Relaxed structures: Sr2Cu3Al6

One point defect at a time was put into Sr2Cu3Al6: Cu vacancy; Al-on-Cu antisite; N interstitial. The perfect cell has 33 atoms. Its lattice was held, and the atoms relaxed.

Sr2Cu3Al6 (P31m), relaxed in r2SCAN:
{"group": "P31m", "cell": {"a": 7.782, "c": 4.178}, "sites": [["Al", "3c", 0, 0.295, 0.5], ["Al", "3c", 0, 0.8037, 0.9999], ["Cu", "3c", 0, 0.6389, 0.5], ["Sr", "2b", "1/3", "2/3", 0.0001]]}

Sr2Cu3Al6 (P31m), relaxed in PBEsol:
{"group": "P31m", "cell": {"a": 7.718, "c": 4.155}, "sites": [["Al", "3c", 0, 0.297, 0.5], ["Al", "3c", 0, 0.8023, 0], ["Cu", "3c", 0, 0.6363, 0.5], ["Sr", "2b", "1/3", "2/3", 0.0001]]}

Sr2Cu3Al6 (P31m), relaxed in r2SCAN+rVV10:
{"group": "P31m", "cell": {"a": 7.758, "c": 4.164}, "sites": [["Al", "3c", 0, 0.1966, 0.0001], ["Al", "3c", 0, 0.7047, 0.5], ["Cu", "3c", 0, 0.3621, 0.5], ["Sr", "2b", "1/3", "2/3", 0.9999]]}

A neutral Cu vacancy in Sr2Cu3Al6 (P31m), 33-atom cell, relaxed in r2SCAN:
32
Lattice="3.891 -6.7394 -4.178 -7.782 0 -4.178 3.891 6.7394 -4.178" pbc="T T T"
Cu -1.483 -2.468 -10.423
Cu -1.483 2.468 -10.423
Al 1.494 0 -8.461
Al -0.783 -1.328 -8.376
Al -0.783 1.328 -8.376
Sr 0.002 -4.534 -8.314
Sr 0.002 4.534 -8.314
Cu 2.777 0 -6.354
Al -2.835 -4.656 -6.258
Cu 2.521 -4.295 -6.268
Cu -1.418 -2.455 -6.289
Al 1.143 -1.999 -6.283
Al 5.428 0 -6.272
Al 1.143 1.999 -6.283
Cu -1.418 2.455 -6.289
Cu 2.521 4.295 -6.268
Al -2.835 4.656 -6.258
Cu -5.015 0 -6.182
Al -2.296 0 -6.244
Sr -0.007 -4.533 -4.227
Sr 3.861 -2.218 -4.174
Al -0.716 -1.35 -4.238
Al 1.562 0 -4.189
Al -0.716 1.35 -4.238
Sr 3.861 2.218 -4.174
Sr -0.007 4.533 -4.227
Al 3.135 -5.392 -4.096
Al -6.269 0 -4.052
Al 3.135 5.392 -4.096
Al 1.128 -1.984 -2.088
Al -1.822 0 -2.098
Al 1.128 1.984 -2.088

A neutral Cu vacancy in Sr2Cu3Al6 (P31m), 33-atom cell, relaxed in PBEsol:
32
Lattice="3.8591 -6.6841 -4.1554 -7.7182 0 -4.1554 3.8591 6.6841 -4.1554" pbc="T T T"
Cu -1.48 -2.464 -10.368
Cu -1.48 2.464 -10.368
Al 1.507 0 -8.456
Sr 0.005 -4.494 -8.265
Al -0.779 -1.324 -8.333
Al -0.779 1.324 -8.333
Sr 0.005 4.494 -8.265
Cu -1.413 -2.439 -6.257
Al 1.142 -1.99 -6.256
Cu 2.765 0 -6.329
Al 1.142 1.99 -6.256
Cu -1.413 2.439 -6.257
Al -2.801 -4.597 -6.223
Cu 2.493 -4.243 -6.233
Al -2.298 0 -6.211
Al 5.372 0 -6.237
Cu 2.493 4.243 -6.233
Al -2.801 4.597 -6.223
Cu -4.955 0 -6.14
Sr -0.002 -4.491 -4.206
Sr 3.828 -2.2 -4.153
Al -0.717 -1.346 -4.211
Al 1.561 0 -4.166
Al -0.717 1.346 -4.211
Sr 3.828 2.2 -4.153
Sr -0.002 4.491 -4.206
Al 3.11 -5.341 -4.079
Al 3.11 5.341 -4.079
Al -6.189 0 -3.987
Al 1.127 -1.969 -2.069
Al -1.873 0 -2.085
Al 1.127 1.969 -2.069

A neutral Cu vacancy in Sr2Cu3Al6 (P31m), 33-atom cell, relaxed in r2SCAN+rVV10:
32
Lattice="3.8791 -6.7187 -4.1642 -7.7581 0 -4.1642 3.8791 6.7187 -4.1642" pbc="T T T"
Cu -1.482 -2.468 -10.389
Cu -1.482 2.468 -10.389
Al 1.496 0 -8.444
Sr 0.003 -4.52 -8.284
Al -0.781 -1.326 -8.349
Al -0.781 1.326 -8.349
Sr 0.003 4.52 -8.284
Cu -1.416 -2.45 -6.269
Al 1.142 -1.993 -6.264
Cu 2.775 0 -6.336
Al 5.41 0 -6.251
Al 1.142 1.993 -6.264
Cu -1.416 2.45 -6.269
Al -2.823 -4.637 -6.237
Cu 2.509 -4.277 -6.247
Cu -4.992 0 -6.159
Al -2.293 0 -6.224
Cu 2.509 4.277 -6.247
Al -2.823 4.637 -6.237
Sr -0.005 -4.518 -4.215
Sr 3.849 -2.211 -4.161
Al -0.716 -1.347 -4.223
Al 1.56 0 -4.176
Al -0.716 1.347 -4.223
Sr 3.849 2.211 -4.161
Sr -0.005 4.518 -4.215
Al 3.126 -5.375 -4.083
Al 3.126 5.375 -4.083
Al -6.243 0 -4.027
Al 1.125 -1.976 -2.079
Al -1.835 0 -2.09
Al 1.125 1.976 -2.079

A neutral Al-on-Cu antisite in Sr2Cu3Al6 (P31m), 33-atom cell, relaxed in r2SCAN:
33
Lattice="3.891 -6.7394 -4.178 -7.782 0 -4.178 3.891 6.7394 -4.178" pbc="T T T"
Cu -1.41 -2.438 -10.447
Al 2.867 0 -10.446
Cu -1.41 2.438 -10.447
Al -0.771 -1.323 -8.358
Al -0.771 1.323 -8.358
Sr 3.891 -2.264 -8.315
Al 1.484 0 -8.26
Sr 3.891 2.264 -8.315
Al -2.771 -4.68 -6.262
Cu 2.484 -4.303 -6.264
Cu -1.406 -2.433 -6.266
Al 1.144 -2.005 -6.256
Cu -4.95 0 -6.292
Al -2.29 0 -6.273
Al 5.486 0 -6.268
Al 1.144 2.005 -6.256
Cu -1.406 2.433 -6.266
Cu 2.484 4.303 -6.264
Al -2.771 4.68 -6.262
Cu 2.82 0 -6.246
Al -6.302 0 -4.283
Al 3.12 -5.412 -4.173
Sr -3.894 -2.258 -4.207
Sr 3.891 -2.236 -4.189
Al -0.77 -1.322 -4.179
Al 1.515 0 -4.176
Al -0.77 1.322 -4.179
Sr 3.891 2.236 -4.189
Sr -3.894 2.258 -4.207
Al 3.12 5.412 -4.173
Al 1.152 -2.006 -2.1
Al -2.17 0 -2.091
Al 1.152 2.006 -2.1

A neutral Al-on-Cu antisite in Sr2Cu3Al6 (P31m), 33-atom cell, relaxed in PBEsol:
33
Lattice="3.8591 -6.6841 -4.1554 -7.7182 0 -4.1554 3.8591 6.6841 -4.1554" pbc="T T T"
Cu -1.411 -2.434 -10.389
Al 2.871 0 -10.388
Cu -1.411 2.434 -10.389
Sr 3.858 -2.243 -8.272
Al -0.773 -1.322 -8.314
Al -0.773 1.322 -8.314
Sr 3.858 2.243 -8.272
Al 1.479 0 -8.216
Cu -4.892 0 -6.258
Al -2.744 -4.632 -6.228
Cu 2.456 -4.25 -6.231
Cu -1.402 -2.428 -6.234
Al 1.143 -2.004 -6.222
Al -2.287 0 -6.239
Cu 2.815 0 -6.212
Al 5.423 0 -6.234
Al 1.143 2.004 -6.222
Cu -1.402 2.428 -6.234
Cu 2.456 4.25 -6.231
Al -2.744 4.632 -6.228
Al -6.242 0 -4.256
Sr -3.864 -2.237 -4.183
Sr 3.859 -2.218 -4.165
Al -0.768 -1.323 -4.16
Al 1.514 0 -4.155
Al -0.768 1.323 -4.16
Sr -3.864 2.237 -4.183
Sr 3.859 2.218 -4.165
Al 3.088 -5.356 -4.147
Al 3.088 5.356 -4.147
Al 1.147 -2 -2.09
Al -2.143 0 -2.078
Al 1.147 2 -2.09

A neutral Al-on-Cu antisite in Sr2Cu3Al6 (P31m), 33-atom cell, relaxed in r2SCAN+rVV10:
33
Lattice="3.8791 -6.7187 -4.1642 -7.7581 0 -4.1642 3.8791 6.7187 -4.1642" pbc="T T T"
Cu -1.41 -2.437 -10.412
Al 2.865 0 -10.411
Cu -1.41 2.437 -10.412
Sr 3.879 -2.258 -8.287
Al -0.77 -1.321 -8.33
Al -0.77 1.321 -8.33
Sr 3.879 2.258 -8.287
Al 1.481 0 -8.232
Cu -4.927 0 -6.271
Al -2.286 0 -6.252
Al -2.761 -4.664 -6.242
Cu 2.473 -4.283 -6.243
Cu -1.405 -2.432 -6.246
Al 1.142 -2.003 -6.235
Cu 2.819 0 -6.225
Al 5.466 0 -6.247
Al 1.142 2.003 -6.235
Cu -1.405 2.432 -6.246
Cu 2.473 4.283 -6.243
Al -2.761 4.664 -6.242
Al -6.281 0 -4.268
Al 3.109 -5.393 -4.158
Sr -3.882 -2.251 -4.194
Sr 3.879 -2.229 -4.174
Al -0.769 -1.32 -4.166
Al 1.513 0 -4.163
Al -0.769 1.32 -4.166
Sr 3.879 2.229 -4.174
Sr -3.882 2.251 -4.194
Al 3.109 5.393 -4.158
Al 1.149 -2.002 -2.094
Al -2.161 0 -2.083
Al 1.149 2.002 -2.094

A neutral N interstitial in Sr2Cu3Al6 (P31m), 33-atom cell, relaxed in r2SCAN:
34
Lattice="3.891 -6.7394 -4.178 -7.782 0 -4.178 3.891 6.7394 -4.178" pbc="T T T"
Cu -1.377 2.463 -10.452
Cu -1.45 -2.404 -10.412
Cu 2.875 0.093 -10.412
Sr 0.043 -4.422 -8.37
Sr 3.876 -2.209 -8.37
Al -0.746 1.37 -8.354
Sr -3.856 2.36 -8.372
N -2.861 5.033 -8.356
Sr -3.894 -2.181 -8.319
Al -0.746 -1.267 -8.349
Al 1.538 0.052 -8.349
Al -2.669 4.702 -6.415
Al -2.736 -4.718 -6.252
Cu 2.485 -4.225 -6.274
Cu -1.392 -2.403 -6.265
Al 1.163 -1.936 -6.258
Cu 2.846 0.043 -6.265
Al 5.522 0.049 -6.252
Cu -4.916 0.102 -6.303
Al -2.279 0.051 -6.266
Al 1.163 2.038 -6.266
Cu -1.37 2.451 -6.26
Cu 2.438 4.347 -6.303
Al 3.13 -5.342 -4.187
Sr -3.939 -2.18 -4.194
Al -0.752 -1.264 -4.184
Al -6.199 0.136 -4.181
Al 1.538 0.058 -4.184
Al -0.742 1.364 -4.179
Al 3.049 5.476 -4.181
Sr 0.013 -4.418 -4.141
Al -2.242 0.06 -2.102
Al 1.137 2.011 -2.102
Al 1.217 -2.03 -1.946

A neutral N interstitial in Sr2Cu3Al6 (P31m), 33-atom cell, relaxed in PBEsol:
34
Lattice="3.8591 -6.6841 -4.1554 -7.7182 0 -4.1554 3.8591 6.6841 -4.1554" pbc="T T T"
Cu -1.445 -2.399 -10.357
Cu 2.868 0.09 -10.357
Cu -1.373 2.455 -10.4
Sr 0.042 -4.388 -8.325
Sr -3.861 -2.163 -8.274
Sr 3.846 -2.191 -8.325
Al -0.744 -1.268 -8.304
Al 1.538 0.049 -8.304
Al -0.744 1.367 -8.309
Sr -3.816 2.35 -8.327
N -2.821 4.964 -8.313
Al -2.648 4.665 -6.357
Cu -4.859 0.103 -6.269
Cu 2.408 4.298 -6.269
Al -2.705 -4.665 -6.218
Cu 2.455 -4.175 -6.24
Cu -1.392 -2.401 -6.23
Al 1.16 -1.931 -6.223
Al -2.274 0.048 -6.233
Cu 2.843 0.044 -6.23
Al 5.46 0.049 -6.218
Al 1.163 2.032 -6.233
Cu -1.366 2.443 -6.222
Al 3.1 -5.291 -4.168
Sr -3.919 -2.165 -4.172
Al -0.753 -1.264 -4.162
Al -6.138 0.135 -4.158
Al 1.538 0.059 -4.162
Al -0.741 1.361 -4.151
Al 3.02 5.422 -4.158
Sr 0.012 -4.383 -4.119
Al -2.245 0.06 -2.09
Al 1.138 2.013 -2.09
Al 1.205 -2.01 -1.961

A neutral N interstitial in Sr2Cu3Al6 (P31m), 33-atom cell, relaxed in r2SCAN+rVV10:
34
Lattice="3.8791 -6.7187 -4.1642 -7.7581 0 -4.1642 3.8791 6.7187 -4.1642" pbc="T T T"
Cu -1.449 -2.403 -10.378
Cu 2.873 0.093 -10.378
Cu -1.376 2.461 -10.419
Sr 0.043 -4.408 -8.342
Sr -3.881 -2.175 -8.292
Sr 3.864 -2.202 -8.342
Al -0.744 -1.266 -8.322
Al 1.536 0.051 -8.322
Al -0.744 1.368 -8.327
Sr -3.843 2.356 -8.345
N -2.85 5.014 -8.329
Al -2.662 4.688 -6.387
Cu 2.473 -4.206 -6.253
Cu -4.893 0.103 -6.282
Cu 2.426 4.328 -6.282
Al -2.726 -4.701 -6.231
Cu -1.392 -2.403 -6.244
Al 1.161 -1.932 -6.237
Cu 2.844 0.043 -6.244
Al 5.502 0.05 -6.231
Al -2.273 0.05 -6.246
Al 1.161 2.033 -6.246
Cu -1.369 2.449 -6.238
Al 3.119 -5.324 -4.174
Sr -3.93 -2.174 -4.181
Al -0.75 -1.263 -4.169
Al -6.177 0.137 -4.167
Al 1.537 0.057 -4.169
Al -0.741 1.361 -4.164
Al 3.038 5.457 -4.167
Sr 0.013 -4.406 -4.128
Al -2.239 0.06 -2.096
Al 1.135 2.008 -2.096
Al 1.213 -2.022 -1.948
